Relaxed structures: Na2GeS3

In Na2GeS3, one S atom in 12 (5-fold site) was replaced by O, As or Te. All runs used one cell of 24 atoms, in which the atoms and the lattice relaxed.

Na2GeS3 (P21/c), relaxed in HSE06:
{"group": "P2_1/c", "cell": {"a": 6.937, "b": 15.488, "c": 5.826, "beta": 113.45}, "sites": [["Ge", "4e", 0.4468, 0.1722, 0.6469], ["Na", "4e", 0.0451, 0.1684, 0.0142], ["Na", "4e", 0.2854, 0.5309, 0.1652], ["S", "4e", 0.116, 0.1435, 0.5499], ["S", "4e", 0.3297, 0.5703, 0.6718], ["S", "4e", 0.4861, 0.6926, 0.2]]}

Na2GeS3 (P21/c), relaxed in PBEsol:
{"group": "P2_1/c", "cell": {"a": 6.815, "b": 15.399, "c": 5.758, "beta": 113.23}, "sites": [["Ge", "4e", 0.4515, 0.171, 0.6446], ["Na", "4e", 0.048, 0.1683, 0.0144], ["Na", "4e", 0.2802, 0.5293, 0.1658], ["S", "4e", 0.1127, 0.1445, 0.5468], ["S", "4e", 0.3242, 0.5666, 0.6745], ["S", "4e", 0.4758, 0.6922, 0.2046]]}

Na2GeS3 (P21/c), relaxed in r2SCAN+D3(BJ):
{"group": "P2_1/c", "cell": {"a": 6.772, "b": 15.145, "c": 5.765, "beta": 113.61}, "sites": [["Ge", "4e", 0.4565, 0.1694, 0.6464], ["Na", "4e", 0.0552, 0.1656, 0.017], ["Na", "4e", 0.275, 0.5303, 0.166], ["S", "4e", 0.1154, 0.1443, 0.5472], ["S", "4e", 0.3194, 0.5633, 0.6722], ["S", "4e", 0.4713, 0.6922, 0.2007]]}

Na2GeS3 (P21/c), relaxed in HISS:
{"group": "P2_1/c", "cell": {"a": 6.901, "b": 15.397, "c": 5.796, "beta": 113.24}, "sites": [["Ge", "4e", 0.4456, 0.1725, 0.6439], ["Na", "4e", 0.043, 0.1679, 0.0119], ["Na", "4e", 0.2834, 0.5316, 0.1659], ["S", "4e", 0.1158, 0.1439, 0.5483], ["S", "4e", 0.3324, 0.5706, 0.6748], ["S", "4e", 0.4872, 0.6929, 0.2024]]}

O substituting for S (5-fold site) in Na2GeS3 (P21/c), 1 in 12, relaxed in HSE06:
24
Lattice="-2.3045 0.0152 5.3548 6.8053 -0.0138 0.0124 -0.0326 15.2352 0.031" pbc="T T T"
S 0.53 5.283 0.243
Ge 2.615 4.983 0.791
Na 1.442 8.081 0.919
S 1.781 14.308 0.956
S 2.729 10.617 1.081
S 2.805 2.919 1.682
Na 4.194 0.53 1.8
S 3.739 6.553 1.773
Ge 2.876 12.698 1.923
S 4.954 13.101 2.45
Na 5.289 10.202 2.614
Na -0.993 4.763 2.669
O -0.074 2.053 3.315
Ge 1.548 2.574 3.572
S 0.593 8.693 3.635
Na 0.371 14.94 3.585
S 1.594 12.378 3.766
S 1.517 4.715 4.249
S 2.826 1.085 4.525
Na 2.901 7.143 4.494
Ge 1.705 10.286 4.592
Na -1.568 2.338 5.085
S 3.773 9.854 5.119
Na 4.164 12.756 5.296

O substituting for S (5-fold site) in Na2GeS3 (P21/c), 1 in 12, relaxed in PBEsol:
24
Lattice="-2.2613 0.0293 5.301 6.6589 -0.0417 0.0039 -0.0938 15.1017 0.0441" pbc="T T T"
S 0.478 5.18 0.238
Ge 2.586 4.97 0.766
Na 1.318 7.954 0.951
S 1.644 14.272 0.96
S 2.501 10.525 1.066
S 2.881 2.915 1.679
S 3.702 6.563 1.735
Na 4.206 0.525 1.818
Ge 2.712 12.613 1.9
S 4.805 12.956 2.431
Na -1.04 4.578 2.647
Na 5.079 10.08 2.57
O -0.086 2.056 3.237
Ge 1.557 2.551 3.525
S 0.456 8.537 3.621
Na 0.287 14.826 3.568
S 1.4 12.274 3.726
S 1.537 4.706 4.167
Na 2.86 7.114 4.429
S 2.807 1.017 4.469
Ge 1.554 10.171 4.547
Na -1.478 2.272 5.135
S 3.638 9.789 5.077
Na 3.981 12.658 5.227

O substituting for S (5-fold site) in Na2GeS3 (P21/c), 1 in 12, relaxed in r2SCAN:
24
Lattice="-2.2979 0.0272 5.3478 6.7182 -0.0417 -0.0167 -0.095 15.0714 0.0386" pbc="T T T"
S 0.488 5.175 0.252
Ge 2.59 4.96 0.771
Na 1.331 7.965 0.939
S 1.676 14.234 0.946
S 2.566 10.506 1.046
S 2.872 2.914 1.705
S 3.701 6.545 1.743
Na 4.227 0.542 1.821
Ge 2.744 12.588 1.897
S 4.829 12.942 2.422
Na 5.113 10.048 2.565
Na -1.065 4.568 2.669
O -0.085 2.04 3.272
Ge 1.547 2.544 3.552
S 0.469 8.535 3.627
Na 0.29 14.779 3.582
S 1.45 12.249 3.729
S 1.485 4.687 4.213
S 2.805 1.034 4.511
Na 2.854 7.07 4.453
Ge 1.566 10.153 4.565
S 3.64 9.753 5.09
Na -1.492 2.244 5.167
Na 4.004 12.636 5.247

O substituting for S (5-fold site) in Na2GeS3 (P21/c), 1 in 12, relaxed in r2SCAN+D3(BJ):
24
Lattice="-2.2741 0.0313 5.3039 6.6029 -0.1252 -0.0359 -0.282 14.8219 -0.0298" pbc="T T T"
S 0.341 5.034 0.207
Ge 2.451 4.858 0.706
Na 1.135 7.793 0.893
S 1.489 14.034 0.907
S 2.37 10.285 0.999
S 2.8 2.823 1.635
S 3.561 6.452 1.653
Ge 2.547 12.378 1.823
Na 4.478 0.652 1.941
S 4.63 12.694 2.347
Na 4.889 9.806 2.483
Na -1.208 4.553 2.615
O -0.168 1.875 3.149
Ge 1.451 2.429 3.451
S 0.278 8.285 3.548
Na 0.114 14.433 3.545
S 1.26 11.989 3.65
S 1.306 4.582 4.066
Na 2.717 6.896 4.337
S 2.716 0.973 4.463
Ge 1.381 9.899 4.481
S 3.46 9.526 4.999
Na -1.476 2.135 5.124
Na 3.767 12.383 5.14

O substituting for S (5-fold site) in Na2GeS3 (P21/c), 1 in 12, relaxed in HISS:
24
Lattice="-2.2854 0.0192 5.3295 6.7719 -0.0146 0.0223 -0.0345 15.1287 0.0417" pbc="T T T"
S 0.537 5.235 0.246
Ge 2.608 4.945 0.784
Na 1.417 8.029 0.935
S 1.778 14.222 0.972
S 2.703 10.553 1.087
S 2.802 2.903 1.678
Na 4.204 0.538 1.804
S 3.716 6.507 1.763
Ge 2.855 12.614 1.932
S 4.919 13.002 2.457
Na 5.261 10.12 2.625
Na -0.999 4.705 2.655
O -0.057 2.051 3.295
Ge 1.557 2.561 3.552
S 0.595 8.635 3.643
Na 0.363 14.842 3.581
S 1.58 12.297 3.758
S 1.522 4.677 4.233
S 2.82 1.084 4.501
Na 2.907 7.091 4.48
Ge 1.692 10.227 4.591
Na -1.538 2.294 5.071
S 3.745 9.798 5.115
Na 4.151 12.685 5.294

As substituting for S (5-fold site) in Na2GeS3 (P21/c), 1 in 12, spin-polarized, relaxed in HSE06:
24
Lattice="-2.329 0.001 5.3401 6.9793 0.0586 0.056 0.134 15.654 0.0603" pbc="T T T"
S 0.856 5.785 0.297
Ge 2.86 5.091 0.847
Na 1.809 8.356 0.96
S 2.05 14.483 0.986
S 3.108 10.826 1.17
S 2.615 2.943 1.483
Na 4.117 0.454 1.787
S 4.011 6.618 1.876
Ge 3.195 12.927 1.974
S 5.255 13.394 2.502
Na 5.705 10.51 2.711
Na -0.62 5.444 2.845
As -0.727 2.285 2.929
Ge 1.535 2.664 3.486
Na 0.579 15.117 3.598
S 0.915 8.95 3.672
S 1.919 12.618 3.827
S 1.883 4.742 4.387
S 2.777 1.151 4.45
Na 3.132 7.35 4.562
Ge 2.045 10.531 4.652
S 4.11 10.078 5.175
Na 4.425 3.262 5.331
Na 4.507 13.044 5.366

As substituting for S (5-fold site) in Na2GeS3 (P21/c), 1 in 12, spin-polarized, relaxed in PBEsol:
24
Lattice="-2.2581 0.0034 5.2863 6.8128 0.061 0.075 0.1364 15.6039 0.0698" pbc="T T T"
S 0.817 5.757 0.318
Ge 2.843 5.091 0.85
Na 1.746 8.303 0.969
S 1.962 14.498 0.994
S 2.948 10.797 1.184
S 2.623 2.922 1.463
Na 4.068 0.423 1.755
S 3.978 6.651 1.863
Ge 3.09 12.91 1.969
S 5.168 13.34 2.495
Na 5.57 10.483 2.682
As -0.756 2.283 2.915
Na -0.562 5.427 2.857
Ge 1.51 2.644 3.466
Na 0.543 15.105 3.565
S 0.861 8.874 3.657
S 1.798 12.588 3.815
S 1.935 4.737 4.333
S 2.791 1.119 4.401
Na 3.109 7.353 4.542
Ge 1.974 10.487 4.62
S 4.054 10.069 5.141
Na 4.414 12.994 5.314
Na 4.365 3.23 5.367

As substituting for S (5-fold site) in Na2GeS3 (P21/c), 1 in 12, spin-polarized, relaxed in r2SCAN:
24
Lattice="-2.3215 -0.0018 5.3331 6.9154 0.0675 0.0377 0.1537 15.5195 0.0611" pbc="T T T"
S 0.86 5.742 0.293
Ge 2.873 5.065 0.842
Na 1.78 8.293 0.95
S 2.013 14.408 0.975
S 3.053 10.736 1.155
S 2.614 2.906 1.467
Na 4.094 0.456 1.774
S 4.012 6.604 1.868
Ge 3.149 12.842 1.959
S 5.217 13.288 2.486
Na 5.636 10.41 2.679
As -0.735 2.282 2.913
Na -0.556 5.443 2.859
Ge 1.527 2.619 3.473
Na 0.546 14.99 3.581
S 0.887 8.828 3.658
S 1.864 12.514 3.808
S 2.763 1.093 4.434
S 1.91 4.699 4.38
Na 3.135 7.281 4.556
Ge 2.005 10.423 4.633
S 4.077 9.995 5.154
Na 4.405 3.214 5.326
Na 4.437 12.957 5.331

As substituting for S (5-fold site) in Na2GeS3 (P21/c), 1 in 12, spin-polarized, relaxed in r2SCAN+D3(BJ):
24
Lattice="-2.2967 -0.0069 5.2866 6.8087 0.0733 0.023 0.1664 15.3096 0.0518" pbc="T T T"
S 0.865 5.656 0.284
Ge 2.883 5.011 0.831
Na 1.728 8.173 0.936
S 1.941 14.278 0.953
S 2.947 10.594 1.126
S 2.621 2.848 1.435
Na 4.064 0.437 1.739
S 4.003 6.57 1.84
Ge 3.06 12.696 1.923
S 5.134 13.104 2.451
Na 5.516 10.251 2.625
Na -0.489 5.406 2.845
As -0.728 2.268 2.881
Ge 1.537 2.558 3.436
Na 0.494 14.805 3.543
S 0.829 8.652 3.609
S 1.77 12.352 3.758
S 1.949 4.63 4.333
S 2.765 1.021 4.389
Na 3.121 7.192 4.501
Ge 1.93 10.263 4.572
S 4.005 9.87 5.093
Na 4.378 3.138 5.291
Na 4.33 12.807 5.254

As substituting for S (5-fold site) in Na2GeS3 (P21/c), 1 in 12, spin-polarized, relaxed in HISS:
24
Lattice="-2.3152 0.0003 5.3166 6.9616 0.059 0.066 0.1355 15.5676 0.0591" pbc="T T T"
S 0.858 5.75 0.292
Ge 2.849 5.06 0.834
Na 1.795 8.321 0.958
S 2.062 14.389 0.996
S 3.118 10.765 1.182
S 2.618 2.935 1.478
Na 4.114 0.46 1.784
S 3.99 6.573 1.862
Ge 3.196 12.847 1.985
S 5.243 13.316 2.507
Na 5.712 10.446 2.723
Na -0.62 5.439 2.823
As -0.716 2.282 2.912
Ge 1.535 2.655 3.455
Na 0.574 15.019 3.584
S 0.937 8.905 3.672
S 1.931 12.541 3.826
S 2.75 1.145 4.422
S 1.869 4.713 4.36
Na 3.143 7.295 4.548
Ge 2.055 10.473 4.651
S 4.107 10.024 5.168
Na 4.397 3.248 5.296
Na 4.514 12.979 5.365

Te substituting for S (5-fold site) in Na2GeS3 (P21/c), 1 in 12, relaxed in HSE06:
24
Lattice="-2.3533 -0.0084 5.3795 7.0512 0.0844 0.0562 0.1922 15.6652 0.0583" pbc="T T T"
S 0.95 5.767 0.365
Ge 2.975 5.147 0.914
Na 1.86 8.369 0.957
S 2.057 14.438 0.957
S 3.186 10.81 1.154
Na 4.059 0.4 1.715
S 2.936 3.045 1.691
S 4.114 6.732 1.878
Ge 3.228 12.91 1.959
S 5.286 13.41 2.48
Na 5.777 10.515 2.701
Te -0.786 2.414 2.923
Na -0.556 5.612 2.908
Ge 1.639 2.715 3.521
Na 0.605 15.104 3.627
S 0.95 8.953 3.671
S 1.957 12.607 3.82
S 2.695 1.06 4.439
S 1.956 4.757 4.485
Na 3.202 7.361 4.575
Ge 2.086 10.525 4.66
S 4.157 10.083 5.176
Na 4.506 3.186 5.419
Na 4.539 13.05 5.368

Te substituting for S (5-fold site) in Na2GeS3 (P21/c), 1 in 12, relaxed in PBEsol:
24
Lattice="-2.3194 -0.0141 5.3299 6.9261 0.1029 0.0452 0.2307 15.5581 0.0594" pbc="T T T"
S 0.939 5.725 0.358
Ge 2.982 5.13 0.9
Na 1.824 8.3 0.939
S 2.001 14.401 0.952
S 3.086 10.737 1.154
Na 4.013 0.376 1.689
S 2.951 3.008 1.651
S 4.107 6.741 1.853
Ge 3.163 12.85 1.943
S 5.237 13.317 2.466
Na 5.684 10.449 2.662
Te -0.815 2.435 2.866
Na -0.462 5.616 2.904
Ge 1.624 2.671 3.475
S 0.922 8.836 3.642
Na 0.577 15.038 3.583
S 1.867 12.532 3.793
S 2.686 1.002 4.383
S 1.997 4.731 4.416
Na 3.205 7.326 4.543
Ge 2.041 10.439 4.618
S 4.128 10.034 5.133
Na 4.462 12.966 5.308
Na 4.435 3.189 5.356

Te substituting for S (5-fold site) in Na2GeS3 (P21/c), 1 in 12, relaxed in r2SCAN:
24
Lattice="-2.3542 -0.0116 5.377 6.9949 0.099 0.0304 0.2249 15.5085 0.0631" pbc="T T T"
S 0.956 5.726 0.354
Ge 2.988 5.114 0.899
Na 1.839 8.301 0.948
S 2.033 14.346 0.951
S 3.151 10.706 1.145
S 2.907 2.997 1.648
Na 4.041 0.405 1.695
S 4.12 6.7 1.869
Ge 3.196 12.811 1.951
S 5.263 13.289 2.473
Na 5.725 10.403 2.677
Te -0.802 2.408 2.911
Na -0.476 5.616 2.925
Ge 1.633 2.663 3.501
Na 0.57 14.957 3.614
S 0.936 8.815 3.667
S 1.913 12.486 3.806
S 2.683 1.002 4.417
S 1.976 4.711 4.468
Na 3.225 7.276 4.575
Ge 2.059 10.402 4.652
S 4.138 9.989 5.167
Na 4.476 12.954 5.341
Na 4.477 3.161 5.398

Te substituting for S (5-fold site) in Na2GeS3 (P21/c), 1 in 12, relaxed in r2SCAN+D3(BJ):
24
Lattice="-2.3339 -0.0171 5.3374 6.8843 0.1083 0.0082 0.2449 15.2833 0.0558" pbc="T T T"
Na 6.784 3.104 0.027
S 0.955 5.639 0.339
Ge 2.99 5.053 0.882
Na 1.787 8.177 0.933
S 1.966 14.208 0.93
S 3.053 10.556 1.113
S 2.877 2.928 1.596
Na 4.014 0.393 1.657
S 4.105 6.649 1.845
Ge 3.113 12.656 1.916
S 5.186 13.095 2.439
Na 5.611 10.238 2.623
Te -0.802 2.39 2.887
Na -0.399 5.586 2.917
Ge 1.634 2.595 3.468
S 0.886 8.628 3.624
Na 0.518 14.761 3.58
S 1.819 12.311 3.754
S 2.681 0.928 4.372
S 2.006 4.638 4.423
Na 3.217 7.175 4.527
Ge 1.99 10.234 4.596
S 4.072 9.859 5.11
Na 4.367 12.801 5.267

Te substituting for S (5-fold site) in Na2GeS3 (P21/c), 1 in 12, relaxed in HISS:
24
Lattice="-2.3364 -0.0092 5.3548 7.0242 0.0841 0.0663 0.192 15.578 0.056" pbc="T T T"
S 0.949 5.733 0.358
Ge 2.96 5.115 0.9
Na 1.841 8.334 0.953
S 2.065 14.346 0.968
S 3.185 10.749 1.163
Na 4.054 0.404 1.712
S 2.924 3.034 1.68
S 4.088 6.687 1.864
Ge 3.223 12.829 1.968
S 5.267 13.328 2.484
Na 5.772 10.448 2.71
Te -0.774 2.406 2.903
Na -0.552 5.606 2.885
Ge 1.634 2.706 3.494
Na 0.594 15.004 3.613
S 0.966 8.905 3.67
S 1.962 12.527 3.816
S 2.677 1.062 4.412
S 1.944 4.729 4.457
Na 3.211 7.305 4.562
Ge 2.09 10.466 4.657
S 4.148 10.028 5.167
Na 4.477 3.174 5.387
Na 4.54 12.983 5.365
